Computed properties of Zr4NbC3N2 (Imm2)

This crystal was built from Hf4NbC3N2 (Imm2; itself made from HfC by substitution) by replacing Hf by Zr.

How was it computed?
We optimised the atoms and lattice with plane-wave r2SCAN in VASP, keeping the symmetry. For comparison we relaxed it with PBEsol (VASP) and the machine-learned potential PET-MAD-S 1.6.

Computing times, on virtual CPUs of a shared Intel Xeon server
Method | k-points | One run
r2SCAN (VASP) | 9×9×9 | not given
r2SCAN (GPAW) | 9×9×9 | 35 min on 8 CPUs
PBEsol (VASP) | 9×9×9 | not given
rSCAN (VASP) | 9×9×9 | not given
PET-MAD-S 1.6 | n/a | under 1 s on 1 CPU
One run is the wall time to compute the 10-atom cell from scratch, at fixed geometry with those k-points, plus any analysis of its bands, orbitals and charges, which differs between methods.

The formation energy's elemental references include diamond-cubic C. The density of states is a broadened average over interpolated bands, and can be 20% or more from the value at the Fermi level itself.

Where are the atoms?
data_Zr4NbC3N2
_symmetry_space_group_name_H-M 'Imm2'
_symmetry_Int_Tables_number 44
_cell_length_a 3.28
_cell_length_b 4.6
_cell_length_c 16.337
_cell_angle_alpha 90
_cell_angle_beta 90
_cell_angle_gamma 90
loop_
_atom_site_label
_atom_site_fract_x
_atom_site_fract_y
_atom_site_fract_z
C1 0 0.5 0.3992
C2 0.5 0 0.3041
C3 0.5 0 0.0997
N1 0 0.5 0.0005
N2 0 0.5 0.198
Nb1 0 0 0.3969
Zr1 0 0 0.9991
Zr2 0 0 0.8021
Zr3 0 0 0.2015
Zr4 0 0 0.5988

What is known of its stability?
At 0 K, PET-MAD-S 1.6 finds no imaginary vibration in a supercell of 80 atoms.

What does the calculation predict?
Property | r2SCAN | PBEsol | PET-MAD-S 1.6
Formation energy (eV/atom) | −1.381 | −1.296 | −1.371
Volume per atom (Å³) | 12.32 | 12.03 | 12.36
Bulk modulus (GPa) | n/a | n/a | 236
Density of states within 0.4 eV of E_F (states/eV per atom) | 0.28 | 0.29 | n/a

It has no band gap in r2SCAN, and the states at the Fermi level are mainly Zr d and Nb d.